Relaxed structures: BaSrTi2O6

In BaSrTi2O6, a fraction x of the Ti atoms was replaced by Hf. Every composition used one cell of 10 atoms with 2 of these sites, and the atoms and the lattice relaxed.

BaSrTi2O6 (Amm2), relaxed in PBE (VASP):
{"group": "Amm2", "cell": {"a": 3.957, "b": 7.917, "c": 8.193}, "sites": [["Ba", "2b", 0.5, 0, 0.9587], ["O", "2a", 0, 0, 0.2195], ["O", "2a", 0, 0, 0.7226], ["O", "4d", 0, 0.2414, 0.4753], ["O", "4e", 0.5, 0.2479, 0.2213], ["Sr", "2b", 0.5, 0, 0.4472], ["Ti", "4d", 0, 0.248, 0.6994]]}

BaSrHfTiO6 (Pmmm), unstable to distortion according to a learned potential, relaxed in PBEsol+U (our DFT code):
{"group": "Pmmm", "cell": {"a": 4.057, "b": 5.693, "c": 5.695}, "sites": [["Ba", "1h", 0.5, 0.5, 0.5], ["Hf", "1c", 0, 0, 0.5], ["O", "1d", 0.5, 0, 0.5], ["O", "1f", 0.5, 0.5, 0], ["O", "4u", 0, 0.2538, 0.2401], ["Sr", "1b", 0.5, 0, 0], ["Ti", "1e", 0, 0.5, 0]]}

BaSrHf2O6 (Cmmm), relaxed in PBEsol+U (our DFT code):
{"group": "Cmmm", "cell": {"a": 8.196, "b": 8.241, "c": 4.15}, "sites": [["Ba", "2d", 0, 0, 0.5], ["Hf", "4e", 0.25, 0.25, 0], ["O", "4f", 0.25, 0.25, 0.5], ["O", "4g", 0.2129, 0.5, 0], ["O", "4i", 0, 0.2187, 0], ["Sr", "2c", 0, 0.5, 0.5]]}
